Relaxed structures: CoNi5Cu4

A uniaxial stress strained CoNi5Cu4 along [100]. Positive strain is tensile. The atoms and the rest of the lattice relaxed, so that the only stress is the imposed one.

CoNi5Cu4 (P4/mmm), -0.8% uniaxial strain along [100], spin-polarized, relaxed in PBEsol (VASP):
{"group": "Pmmm", "cell": {"a": 2.45, "b": 2.468, "c": 17.666}, "sites": [["Co", "1a", 0, 0, 0], ["Cu", "2q", 0, 0, 0.1981], ["Cu", "2q", 0, 0, 0.3992], ["Ni", "1h", 0.5, 0.5, 0.5], ["Ni", "2t", 0.5, 0.5, 0.0956], ["Ni", "2t", 0.5, 0.5, 0.2983]]}

CoNi5Cu4 (P4/mmm), -1.6% uniaxial strain along [100], spin-polarized, relaxed in PBEsol (VASP):
{"group": "Pmmm", "cell": {"a": 2.43, "b": 2.467, "c": 17.764}, "sites": [["Co", "1a", 0, 0, 0], ["Cu", "2q", 0, 0, 0.198], ["Cu", "2q", 0, 0, 0.3992], ["Ni", "1h", 0.5, 0.5, 0.5], ["Ni", "2t", 0.5, 0.5, 0.0955], ["Ni", "2t", 0.5, 0.5, 0.2983]]}

CoNi5Cu4 (P4/mmm), -2.4% uniaxial strain along [100], spin-polarized, relaxed in PBEsol (VASP):
{"group": "Pmmm", "cell": {"a": 2.41, "b": 2.465, "c": 17.862}, "sites": [["Co", "1a", 0, 0, 0], ["Cu", "2q", 0, 0, 0.198], ["Cu", "2q", 0, 0, 0.3992], ["Ni", "1h", 0.5, 0.5, 0.5], ["Ni", "2t", 0.5, 0.5, 0.0955], ["Ni", "2t", 0.5, 0.5, 0.2983]]}

CoNi5Cu4 (P4/mmm), -2.4% uniaxial strain along [100], other dimensions held, spin-polarized, relaxed in PBEsol (VASP):
{"group": "Pmmm", "cell": {"a": 2.41, "b": 2.47, "c": 17.567}, "sites": [["Co", "1a", 0, 0, 0], ["Cu", "2q", 0, 0, 0.1982], ["Cu", "2q", 0, 0, 0.3993], ["Ni", "1h", 0.5, 0.5, 0.5], ["Ni", "2t", 0.5, 0.5, 0.0959], ["Ni", "2t", 0.5, 0.5, 0.2984]]}
